Relaxed structures: HfRu2IrO8

In HfRu2IrO8, one O atom in 16 (next to 1 Hf and 2 Ru) was replaced by N or As. All runs used one cell of 24 atoms, in which the atoms and the lattice relaxed.

HfRu2IrO8 (Immm), relaxed in PBEsol (VASP):
{"group": "Immm", "cell": {"a": 6.191, "b": 6.476, "c": 6.552}, "sites": [["Hf", "2c", 0, 0, 0.5], ["Ir", "2d", 0, 0.5, 0], ["O", "4g", 0, 0.1951, 0], ["O", "4h", 0, 0.3164, 0.5], ["O", "8m", 0.2462, 0.5, 0.2025], ["Ru", "4e", 0.2491, 0, 0]]}

HfRu2IrO8 (Immm), relaxed in r2SCAN (VASP):
{"group": "Immm", "cell": {"a": 6.259, "b": 6.495, "c": 6.546}, "sites": [["Hf", "2c", 0, 0, 0.5], ["Ir", "2d", 0, 0.5, 0], ["O", "4g", 0, 0.1932, 0], ["O", "4h", 0, 0.314, 0.5], ["O", "8m", 0.2462, 0.5, 0.2016], ["Ru", "4e", 0.2495, 0.5, 0.5]]}

N substituting for O (next to 1 Hf and 2 Ru) in HfRu2IrO8 (Immm), 1 in 16, relaxed in PBEsol (VASP):
24
Lattice="6.1241 0 0 0 0 -6.5322 0 6.6056 0" pbc="T T T"
Ru 1.519 0 -6.492
Ru 4.605 0 -6.492
O 1.542 1.962 -6.523
O 4.583 1.962 -6.523
O 1.542 4.643 -6.523
O 4.583 4.643 -6.523
O 3.062 0 -5.309
O 0 0 -5.205
O 3.062 3.303 -4.622
N 0 3.303 -4.385
Ru 1.525 3.303 -3.375
Ru 4.599 3.303 -3.375
O 1.525 1.334 -3.253
O 4.599 1.334 -3.253
O 1.525 5.271 -3.253
O 4.599 5.271 -3.253
Ir 0 0 -3.244
Hf 3.062 0 -3.201
O 0 3.303 -2.101
O 3.062 3.303 -1.983
O 0 0 -1.266
O 3.062 0 -1.152
Hf 0 3.303 -0.105
Ir 3.062 3.303 -0.043

N substituting for O (next to 1 Hf and 2 Ru) in HfRu2IrO8 (Immm), 1 in 16, relaxed in r2SCAN (VASP):
24
Lattice="6.1813 0 0 0 0 -6.5529 0 6.611 0" pbc="T T T"
Ru 1.542 0 -6.51
Ru 4.639 0 -6.51
O 1.553 1.973 -6.542
O 4.629 1.973 -6.542
O 1.553 4.638 -6.542
O 4.629 4.638 -6.542
O 3.091 0 -5.311
O 0 0 -5.227
O 3.091 3.306 -4.637
N 0 3.306 -4.397
Ru 1.533 3.306 -3.393
Ru 4.648 3.306 -3.393
Ir 0 0 -3.251
O 1.541 1.326 -3.263
O 4.64 1.326 -3.263
O 1.541 5.285 -3.263
O 4.64 5.285 -3.263
Hf 3.091 0 -3.208
O 0 3.306 -2.1
O 3.091 3.306 -1.992
O 0 0 -1.258
O 3.091 0 -1.166
Hf 0 3.306 -0.121
Ir 3.091 3.306 -0.047

As substituting for O (next to 1 Hf and 2 Ru) in HfRu2IrO8 (Immm), 1 in 16, relaxed in PBEsol (VASP):
24
Lattice="5.9989 0 0 0 0 -7.0301 0 6.5921 0" pbc="T T T"
Ir 2.999 3.296 -7.022
Ru 1.445 0 -6.882
Ru 4.554 0 -6.882
O 2.999 0 -5.772
O 0 0 -5.463
As 0 3.296 -5.108
O 2.999 3.296 -5.043
Ru 1.681 3.296 -3.598
Ru 4.318 3.296 -3.598
O 1.546 1.315 -3.459
O 4.452 1.315 -3.459
O 1.546 5.277 -3.459
O 4.452 5.277 -3.459
Ir 0 0 -3.439
Hf 2.999 0 -3.057
O 0 3.296 -2.563
O 2.999 3.296 -1.923
O 0 0 -1.35
O 2.999 0 -1.099
Hf 0 3.296 -0.63
O 1.446 1.977 -0.017
O 4.553 1.977 -0.017
O 1.446 4.615 -0.017
O 4.553 4.615 -0.017

As substituting for O (next to 1 Hf and 2 Ru) in HfRu2IrO8 (Immm), 1 in 16, relaxed in r2SCAN (VASP):
24
Lattice="6.0505 0 0 0 0 -7.0519 0 6.6178 0" pbc="T T T"
Ru 1.465 0 -6.904
Ru 4.586 0 -6.904
O 3.025 0 -5.793
O 0 0 -5.483
As 0 3.309 -5.099
O 3.025 3.309 -5.059
Ru 1.696 3.309 -3.61
Ru 4.355 3.309 -3.61
O 1.563 1.312 -3.467
O 4.487 1.312 -3.467
O 1.563 5.306 -3.467
O 4.487 5.306 -3.467
Ir 0 0 -3.449
Hf 3.025 0 -3.072
O 0 3.309 -2.547
O 3.025 3.309 -1.937
O 0 0 -1.343
O 3.025 0 -1.116
Hf 0 3.309 -0.619
O 1.459 1.991 -0.026
O 4.591 1.991 -0.026
Ir 3.025 3.309 -0.001
O 1.459 4.627 -0.026
O 4.591 4.627 -0.026
